Relaxed structures: In2Ga2PAs3

In In2Ga2PAs3, one Ga atom in 8 was replaced by Be, Cd or Pb. All runs used one cell of 32 atoms, in which the atoms and the lattice relaxed.

In2Ga2PAs3 (P-4m2), relaxed in r2SCAN (VASP):
{"group": "P-4m2", "cell": {"a": 4.122, "c": 11.716}, "sites": [["As", "1a", 0, 0, 0], ["As", "2f", 0.5, 0.5, 0.2348], ["Ga", "2g", 0, 0.5, 0.118], ["In", "2g", 0, 0.5, 0.6279], ["P", "1d", 0, 0, 0.5]]}

In2Ga2PAs3 (P-4m2), relaxed in PBEsol (VASP):
{"group": "P-4m2", "cell": {"a": 4.115, "c": 11.669}, "sites": [["As", "1a", 0, 0, 0], ["As", "2f", 0.5, 0.5, 0.2352], ["Ga", "2g", 0, 0.5, 0.1183], ["In", "2g", 0, 0.5, 0.6274], ["P", "1d", 0, 0, 0.5]]}

Be substituting for Ga in In2Ga2PAs3 (P-4m2), 1 in 8, relaxed in r2SCAN (VASP):
32
Lattice="0 8.1735 0 -8.1633 0 0 4.0817 4.0868 11.724" pbc="T T T"
As -4.07 0 0.002
As -0.011 0 0.002
Ga -4.073 2.09 1.343
Ga -0.009 2.09 1.343
Ga -4.073 6.083 1.343
Ga -0.009 6.083 1.343
As -6.123 2.057 2.718
As -2.041 2.05 2.748
As -6.123 6.116 2.718
As -2.041 6.123 2.748
In -6.122 8.174 4.335
In -6.123 4.087 4.363
In -2.041 4.087 4.393
In -2.041 8.174 4.369
P -4.095 4.087 5.89
P 0.013 4.087 5.89
P -4.092 8.174 5.864
P 0.01 8.174 5.864
In -4.134 6.138 7.397
In 0.052 6.138 7.397
In -4.134 10.209 7.397
In 0.052 10.209 7.397
As -2.041 6.138 8.975
As -2.041 10.21 8.975
As 2.041 6.242 9.084
As 2.041 10.106 9.084
Ga -2.041 4.087 10.343
Ga 2.041 4.087 10.292
Be 2.041 8.174 10.339
Ga -2.041 8.174 10.38
As 0.107 8.174 11.623
As 3.974 8.174 11.623

Be substituting for Ga in In2Ga2PAs3 (P-4m2), 1 in 8, relaxed in PBEsol (VASP):
32
Lattice="0 8.1522 0 -8.1391 0 0 4.0696 4.0761 11.6811" pbc="T T T"
As -4.057 0 0.001
As -0.013 0 0.001
Ga -4.058 2.087 1.337
Ga -0.012 2.087 1.337
Ga -4.058 6.066 1.337
Ga -0.012 6.066 1.337
As -2.035 2.045 2.744
As -6.104 2.054 2.707
As -6.104 6.098 2.707
As -2.035 6.107 2.744
In -6.104 8.152 4.317
In -6.104 4.076 4.351
In -2.035 4.076 4.385
In -2.035 8.152 4.361
P -4.082 8.152 5.844
P 0.013 8.152 5.844
P -4.085 4.076 5.874
P 0.015 4.076 5.874
In -4.126 6.123 7.369
In 0.056 6.123 7.369
In -4.126 10.181 7.369
In 0.056 10.181 7.369
As -2.035 6.123 8.937
As -2.035 10.181 8.937
As 2.035 6.236 9.058
As 2.035 10.069 9.058
Ga 2.035 4.076 10.249
Ga -2.035 4.076 10.3
Ga -2.035 8.152 10.342
Be 2.035 8.152 10.301
As 0.118 8.152 11.57
As 3.952 8.152 11.57

Cd substituting for Ga in In2Ga2PAs3 (P-4m2), 1 in 8, relaxed in r2SCAN (VASP):
32
Lattice="0 8.2664 0 -8.2449 0 0 4.1225 4.1332 11.8164" pbc="T T T"
As -8.161 4.133 0.087
As -4.206 4.133 0.087
Ga -4.157 2.056 1.413
Ga 0.035 2.056 1.413
Ga -4.157 6.211 1.413
Ga 0.035 6.211 1.413
As -2.061 2.046 2.746
As -2.061 6.22 2.746
As -6.184 2.024 2.834
As -6.184 6.242 2.834
In -2.061 4.133 4.322
In -6.184 4.133 4.393
In -2.061 8.266 4.396
In -6.184 8.266 4.486
P -4.088 4.133 5.85
P -0.035 4.133 5.85
P -4.097 8.266 5.942
P -0.026 8.266 5.942
In -4.108 6.163 7.397
In -0.014 6.163 7.397
In -4.108 10.37 7.397
In -0.014 10.37 7.397
As 2.061 6.115 8.958
As 2.061 10.418 8.958
As -2.061 6.2 9.054
As -2.061 10.333 9.054
Ga -2.061 4.133 10.426
Ga 2.061 4.133 10.38
Ga -2.061 8.266 10.443
Cd 2.061 8.266 10.413
As 0.003 4.133 11.81
As 4.12 4.133 11.81

Cd substituting for Ga in In2Ga2PAs3 (P-4m2), 1 in 8, relaxed in PBEsol (VASP):
32
Lattice="0 8.2456 0 -8.2213 0 0 4.1106 4.1228 11.7763" pbc="T T T"
As -8.146 4.123 0.082
As -4.186 4.123 0.082
Ga -4.146 2.049 1.408
Ga 0.036 2.049 1.408
Ga -4.146 6.197 1.408
Ga 0.036 6.197 1.408
As -2.055 2.039 2.739
As -2.055 6.206 2.739
As -6.166 2.017 2.829
As -6.166 6.229 2.829
In -2.055 4.123 4.309
In -6.166 4.123 4.381
In -2.055 8.246 4.386
In -6.166 8.246 4.48
P -4.076 4.123 5.83
P -0.034 4.123 5.83
P -4.083 8.246 5.925
P -0.027 8.246 5.925
In -4.098 6.146 7.368
In -0.013 6.146 7.368
In -4.098 10.345 7.368
In -0.013 10.345 7.368
As 2.055 6.111 8.931
As 2.055 10.38 8.931
As -2.055 6.185 9.019
As -2.055 10.306 9.019
Ga 2.055 4.123 10.339
Ga -2.055 4.123 10.387
Ga -2.055 8.246 10.407
Cd 2.055 8.246 10.38
As 0.004 4.123 11.767
As 4.107 4.123 11.767

Pb substituting for Ga in In2Ga2PAs3 (P-4m2), 1 in 8, relaxed in r2SCAN (VASP):
32
Lattice="0 8.3431 0 -8.3212 0 0 4.1606 4.1715 11.7933" pbc="T T T"
As -8.304 8.343 0.008
As -4.177 8.343 0.008
As -8.173 4.172 0.143
As -4.308 4.172 0.143
Ga -4.195 2.049 1.439
Ga 0.034 2.049 1.439
Ga -4.195 6.294 1.439
Ga 0.034 6.294 1.439
As -2.08 2.056 2.749
As -2.08 6.287 2.749
As -6.241 2.045 2.844
As -6.241 6.298 2.844
In -2.08 4.172 4.285
In -6.241 4.172 4.391
In -2.08 8.343 4.401
In -6.241 8.343 4.481
P -4.111 4.172 5.816
P -0.05 4.172 5.816
P -4.14 8.343 5.938
P -0.021 8.343 5.938
In -4.103 6.209 7.358
In -0.058 6.209 7.358
In -4.103 10.477 7.358
In -0.058 10.477 7.358
As 2.08 6.005 8.851
As 2.08 10.681 8.851
As -2.08 6.257 9.042
As -2.08 10.429 9.042
Pb 2.08 8.343 10.305
Ga -2.08 4.172 10.401
Ga 2.08 4.172 10.448
Ga -2.08 8.343 10.423

Pb substituting for Ga in In2Ga2PAs3 (P-4m2), 1 in 8, relaxed in PBEsol (VASP):
32
Lattice="0 8.3205 0 -8.3025 0 0 4.1512 4.1602 11.7527" pbc="T T T"
As -8.281 8.32 0.009
As -4.172 8.32 0.009
As -8.166 4.16 0.139
As -4.288 4.16 0.139
Ga -4.183 2.043 1.438
Ga 0.032 2.043 1.438
Ga -4.183 6.278 1.438
Ga 0.032 6.278 1.438
As -2.076 2.048 2.746
As -2.076 6.273 2.746
As -6.227 2.045 2.836
As -6.227 6.275 2.836
In -2.076 4.16 4.273
In -6.227 4.16 4.385
In -2.076 8.32 4.395
In -6.227 8.32 4.464
P -4.101 4.16 5.797
P -0.05 4.16 5.797
P -4.133 8.32 5.916
P -0.018 8.32 5.916
In -4.091 6.194 7.328
In -0.06 6.194 7.328
In -4.091 10.447 7.328
In -0.06 10.447 7.328
As 2.076 5.985 8.818
As 2.076 10.656 8.818
As -2.076 6.243 9.007
As -2.076 10.398 9.007
Pb 2.076 8.32 10.255
Ga -2.076 4.16 10.357
Ga 2.076 4.16 10.425
Ga -2.076 8.32 10.387
